Relaxed structures: NbMo2CrN4

Biaxial strain was applied to NbMo2CrN4 in the (100) plane. Positive strain is tensile. Indices refer to the conventional cell of the ordered crystal (P2/m). The atoms and the rest of the lattice relaxed, so that the only stress is the imposed one.

NbMo2CrN4 (P2/m), -1.5% biaxial strain in the (100) plane, spin-polarized, relaxed in PBE (Quantum ESPRESSO):
{"group": "P2/m", "cell": {"a": 4.984, "b": 2.822, "c": 5.503, "beta": 90.0}, "sites": [["Cr", "1h", 0.5, 0.5, 0.5], ["Mo", "1a", 0, 0, 0], ["Mo", "1c", 0, 0, 0.5], ["N", "2m", 0.3357, 0, 0.7349], ["N", "2n", 0.1725, 0.5, 0.2575], ["Nb", "1e", 0.5, 0.5, 0]]}

NbMo2CrN4 (P2/m), +1.5% biaxial strain in the (100) plane, spin-polarized, relaxed in PBE (Quantum ESPRESSO):
{"group": "P2/m", "cell": {"a": 4.875, "b": 2.908, "c": 5.671, "beta": 90.24}, "sites": [["Cr", "1h", 0.5, 0.5, 0.5], ["Mo", "1a", 0, 0, 0], ["Mo", "1c", 0, 0, 0.5], ["N", "2m", 0.3414, 0, 0.7349], ["N", "2n", 0.1644, 0.5, 0.258], ["Nb", "1e", 0.5, 0.5, 0]]}

NbMo2CrN4 (P2/m), +3% biaxial strain in the (100) plane, spin-polarized, relaxed in PBE (Quantum ESPRESSO):
{"group": "P2/m", "cell": {"a": 4.831, "b": 2.95, "c": 5.755, "beta": 90.27}, "sites": [["Cr", "1h", 0.5, 0.5, 0.5], ["Mo", "1a", 0, 0, 0], ["Mo", "1c", 0, 0, 0.5], ["N", "2m", 0.3429, 0, 0.7354], ["N", "2n", 0.162, 0.5, 0.2584], ["Nb", "1e", 0.5, 0.5, 0]]}

NbMo2CrN4 (P2/m), +3% biaxial strain in the (100) plane, other dimensions held, relaxed in PBE (Quantum ESPRESSO) (doubtful):
{"group": "P2/m", "cell": {"a": 4.922, "b": 2.95, "c": 5.755, "beta": 90.2}, "sites": [["Cr", "1h", 0.5, 0.5, 0.5], ["Mo", "1a", 0, 0, 0], ["Mo", "1c", 0, 0, 0.5], ["N", "2m", 0.3407, 0, 0.7368], ["N", "2n", 0.1642, 0.5, 0.2582], ["Nb", "1e", 0.5, 0.5, 0]]}
